Relaxed structures: LiMnVF6

Biaxial strain was applied to LiMnVF6 in the (110) plane. Positive strain is tensile. The atoms and the rest of the lattice relaxed, so that the only stress is the imposed one.

LiMnVF6 (P42nm), spin-polarized, relaxed in r2SCAN (VASP):
{"group": "P4_2nm", "cell": {"a": 4.694, "c": 9.359}, "sites": [["F", "4c", 0.1898, 0.8102, 0.5052], ["F", "4c", 0.1975, 0.8025, 0.8231], ["F", "4c", 0.2091, 0.7909, 0.1695], ["Li", "2a", 0, 0, 0.3338], ["Mn", "2a", 0, 0, 0.0006], ["V", "2a", 0, 0, 0.666]]}

LiMnVF6 (P42nm), spin-polarized, relaxed in PBEsol (Quantum ESPRESSO):
{"group": "P4_2nm", "cell": {"a": 4.697, "c": 9.342}, "sites": [["F", "4c", 0.1909, 0.8091, 0.5068], ["F", "4c", 0.194, 0.806, 0.8232], ["F", "4c", 0.2084, 0.7916, 0.1681], ["Li", "2a", 0, 0, 0.3325], ["Mn", "2a", 0, 0, 0.0016], ["V", "2a", 0, 0, 0.6658]]}

LiMnVF6 (P42nm), -0.75% biaxial strain in the (110) plane, spin-polarized, relaxed in PBEsol (Quantum ESPRESSO):
{"group": "Cmm2", "cell": {"a": 6.593, "b": 6.671, "c": 9.272}, "sites": [["F", "4d", 0.191, 0, 0.5051], ["F", "4d", 0.1958, 0, 0.8235], ["F", "4d", 0.207, 0, 0.1694], ["F", "4e", 0, 0.2907, 0.6682], ["F", "4e", 0, 0.3059, 0.3233], ["F", "4e", 0, 0.309, 0.0066], ["Li", "2a", 0, 0, 0.3322], ["Li", "2b", 0, 0.5, 0.8329], ["Mn", "2a", 0, 0, 0.0016], ["Mn", "2b", 0, 0.5, 0.5021], ["V", "2a", 0, 0, 0.6654], ["V", "2b", 0, 0.5, 0.1659]]}

LiMnVF6 (P42nm), -1.5% biaxial strain in the (110) plane, spin-polarized, relaxed in r2SCAN (VASP):
{"group": "Cmm2", "cell": {"a": 6.538, "b": 6.694, "c": 9.225}, "sites": [["F", "4d", 0.1897, 0, 0.502], ["F", "4d", 0.2008, 0, 0.8239], ["F", "4d", 0.2067, 0, 0.1718], ["F", "4e", 0, 0.2889, 0.6698], ["F", "4e", 0, 0.3022, 0.3234], ["F", "4e", 0, 0.3098, 0.005], ["Li", "2a", 0, 0, 0.3331], ["Li", "2b", 0, 0.5, 0.8336], ["Mn", "2a", 0, 0, 0.0008], ["Mn", "2b", 0, 0.5, 0.5015], ["V", "2a", 0, 0, 0.6653], ["V", "2b", 0, 0.5, 0.1662]]}

LiMnVF6 (P42nm), -1.5% biaxial strain in the (110) plane, spin-polarized, relaxed in PBEsol (Quantum ESPRESSO):
{"group": "Cmm2", "cell": {"a": 6.543, "b": 6.701, "c": 9.202}, "sites": [["F", "4d", 0.1912, 0, 0.5034], ["F", "4d", 0.1976, 0, 0.8237], ["F", "4d", 0.2058, 0, 0.1706], ["F", "4e", 0, 0.2897, 0.6683], ["F", "4e", 0, 0.3059, 0.3235], ["F", "4e", 0, 0.3089, 0.0065], ["Li", "2a", 0, 0, 0.332], ["Li", "2b", 0, 0.5, 0.8333], ["Mn", "2a", 0, 0, 0.0015], ["Mn", "2b", 0, 0.5, 0.5027], ["V", "2a", 0, 0, 0.6649], ["V", "2b", 0, 0.5, 0.166]]}

LiMnVF6 (P42nm), -2.25% biaxial strain in the (110) plane, spin-polarized, relaxed in r2SCAN (VASP):
{"group": "Cmm2", "cell": {"a": 6.489, "b": 6.725, "c": 9.155}, "sites": [["F", "4d", 0.1899, 0, 0.5003], ["F", "4d", 0.2025, 0, 0.8241], ["F", "4d", 0.2053, 0, 0.1727], ["F", "4e", 0, 0.2879, 0.6697], ["F", "4e", 0, 0.3024, 0.3236], ["F", "4e", 0, 0.3095, 0.0047], ["Li", "2a", 0, 0, 0.3333], ["Li", "2b", 0, 0.5, 0.8344], ["Mn", "2a", 0, 0, 0.0007], ["Mn", "2b", 0, 0.5, 0.5024], ["V", "2a", 0, 0, 0.6649], ["V", "2b", 0, 0.5, 0.1663]]}

LiMnVF6 (P42nm), -2.25% biaxial strain in the (110) plane, spin-polarized, relaxed in PBEsol (Quantum ESPRESSO):
{"group": "Cmm2", "cell": {"a": 6.493, "b": 6.731, "c": 9.132}, "sites": [["F", "4d", 0.1913, 0, 0.5017], ["F", "4d", 0.1994, 0, 0.8239], ["F", "4d", 0.2045, 0, 0.1717], ["F", "4e", 0, 0.2888, 0.6683], ["F", "4e", 0, 0.3058, 0.3238], ["F", "4e", 0, 0.3087, 0.0062], ["Li", "2a", 0, 0, 0.3319], ["Li", "2b", 0, 0.5, 0.8337], ["Mn", "2a", 0, 0, 0.0015], ["Mn", "2b", 0, 0.5, 0.5032], ["V", "2a", 0, 0, 0.6645], ["V", "2b", 0, 0.5, 0.1661]]}

LiMnVF6 (P42nm), -2.25% biaxial strain in the (110) plane, other dimensions held, spin-polarized, relaxed in r2SCAN (VASP):
{"group": "Cmm2", "cell": {"a": 6.489, "b": 6.638, "c": 9.155}, "sites": [["F", "4d", 0.1898, 0, 0.5007], ["F", "4d", 0.2025, 0, 0.8241], ["F", "4d", 0.2055, 0, 0.1727], ["F", "4e", 0, 0.2903, 0.6708], ["F", "4e", 0, 0.3003, 0.3239], ["F", "4e", 0, 0.3097, 0.0035], ["Li", "2a", 0, 0, 0.3332], ["Li", "2b", 0, 0.5, 0.8338], ["Mn", "2a", 0, 0, 0.0006], ["Mn", "2b", 0, 0.5, 0.5015], ["V", "2a", 0, 0, 0.6653], ["V", "2b", 0, 0.5, 0.1662]]}

LiMnVF6 (P42nm), -2.25% biaxial strain in the (110) plane, other dimensions held, spin-polarized, relaxed in PBEsol (Quantum ESPRESSO):
{"group": "Cmm2", "cell": {"a": 6.493, "b": 6.643, "c": 9.132}, "sites": [["F", "4d", 0.1912, 0, 0.5021], ["F", "4d", 0.1994, 0, 0.824], ["F", "4d", 0.2047, 0, 0.1716], ["F", "4e", 0, 0.2911, 0.6695], ["F", "4e", 0, 0.3038, 0.324], ["F", "4e", 0, 0.3087, 0.0049], ["Li", "2a", 0, 0, 0.332], ["Li", "2b", 0, 0.5, 0.833], ["Mn", "2a", 0, 0, 0.0015], ["Mn", "2b", 0, 0.5, 0.5025], ["V", "2a", 0, 0, 0.665], ["V", "2b", 0, 0.5, 0.166]]}
